Relaxed structures: AlBN2

Hydrostatic pressure was applied to AlBN2. The atoms and the lattice relaxed at each pressure.

AlBN2 (P-4m2), relaxed in SCAN (VASP):
{"group": "P-4m2", "cell": {"a": 2.793, "c": 8.19}, "sites": [["Al", "2g", 0, 0.5, 0.1438], ["B", "2g", 0, 0.5, 0.6062], ["N", "1b", 0.5, 0.5, 0], ["N", "1c", 0.5, 0.5, 0.5], ["N", "2e", 0, 0, 0.2888]]}

AlBN2 (P-4m2), at 2 GPa, relaxed in r2SCAN (VASP):
{"group": "P-4m2", "cell": {"a": 2.79, "c": 8.183}, "sites": [["Al", "2g", 0, 0.5, 0.1437], ["B", "2g", 0, 0.5, 0.6063], ["N", "1b", 0.5, 0.5, 0], ["N", "1c", 0.5, 0.5, 0.5], ["N", "2e", 0, 0, 0.2888]]}

AlBN2 (P-4m2), at 2 GPa, relaxed in PBEsol (Quantum ESPRESSO):
{"group": "P-4m2", "cell": {"a": 2.786, "c": 8.21}, "sites": [["Al", "2g", 0, 0.5, 0.1445], ["B", "2g", 0, 0.5, 0.6055], ["N", "1b", 0.5, 0.5, 0], ["N", "1c", 0.5, 0.5, 0.5], ["N", "2e", 0, 0, 0.2909]]}

AlBN2 (P-4m2), at 2 GPa, relaxed in SCAN (VASP):
{"group": "P-4m2", "cell": {"a": 2.786, "c": 8.173}, "sites": [["Al", "2g", 0, 0.5, 0.1438], ["B", "2g", 0, 0.5, 0.6062], ["N", "1b", 0.5, 0.5, 0], ["N", "1c", 0.5, 0.5, 0.5], ["N", "2e", 0, 0, 0.289]]}

AlBN2 (P-4m2), at 4 GPa, relaxed in r2SCAN (VASP):
{"group": "P-4m2", "cell": {"a": 2.783, "c": 8.167}, "sites": [["Al", "2g", 0, 0.5, 0.1438], ["B", "2g", 0, 0.5, 0.6062], ["N", "1b", 0.5, 0.5, 0], ["N", "1c", 0.5, 0.5, 0.5], ["N", "2e", 0, 0, 0.2889]]}

AlBN2 (P-4m2), at 4 GPa, relaxed in PBEsol (Quantum ESPRESSO):
{"group": "P-4m2", "cell": {"a": 2.779, "c": 8.194}, "sites": [["Al", "2g", 0, 0.5, 0.1446], ["B", "2g", 0, 0.5, 0.6055], ["N", "1b", 0.5, 0.5, 0], ["N", "1c", 0.5, 0.5, 0.5], ["N", "2e", 0, 0, 0.291]]}

AlBN2 (P-4m2), at 4 GPa, relaxed in SCAN (VASP):
{"group": "P-4m2", "cell": {"a": 2.779, "c": 8.157}, "sites": [["Al", "2g", 0, 0.5, 0.1439], ["B", "2g", 0, 0.5, 0.6062], ["N", "1b", 0.5, 0.5, 0], ["N", "1c", 0.5, 0.5, 0.5], ["N", "2e", 0, 0, 0.2891]]}

AlBN2 (P-4m2), at 6 GPa, relaxed in r2SCAN (VASP):
{"group": "P-4m2", "cell": {"a": 2.777, "c": 8.151}, "sites": [["Al", "2g", 0, 0.5, 0.1438], ["B", "2g", 0, 0.5, 0.6062], ["N", "1b", 0.5, 0.5, 0], ["N", "1c", 0.5, 0.5, 0.5], ["N", "2e", 0, 0, 0.289]]}

AlBN2 (P-4m2), at 6 GPa, relaxed in PBEsol (Quantum ESPRESSO):
{"group": "P-4m2", "cell": {"a": 2.772, "c": 8.177}, "sites": [["Al", "2g", 0, 0.5, 0.1446], ["B", "2g", 0, 0.5, 0.6054], ["N", "1b", 0.5, 0.5, 0], ["N", "1c", 0.5, 0.5, 0.5], ["N", "2e", 0, 0, 0.2911]]}

AlBN2 (P-4m2), at 6 GPa, relaxed in SCAN (VASP):
{"group": "P-4m2", "cell": {"a": 2.772, "c": 8.141}, "sites": [["Al", "2g", 0, 0.5, 0.1439], ["B", "2g", 0, 0.5, 0.6061], ["N", "1b", 0.5, 0.5, 0], ["N", "1c", 0.5, 0.5, 0.5], ["N", "2e", 0, 0, 0.2892]]}
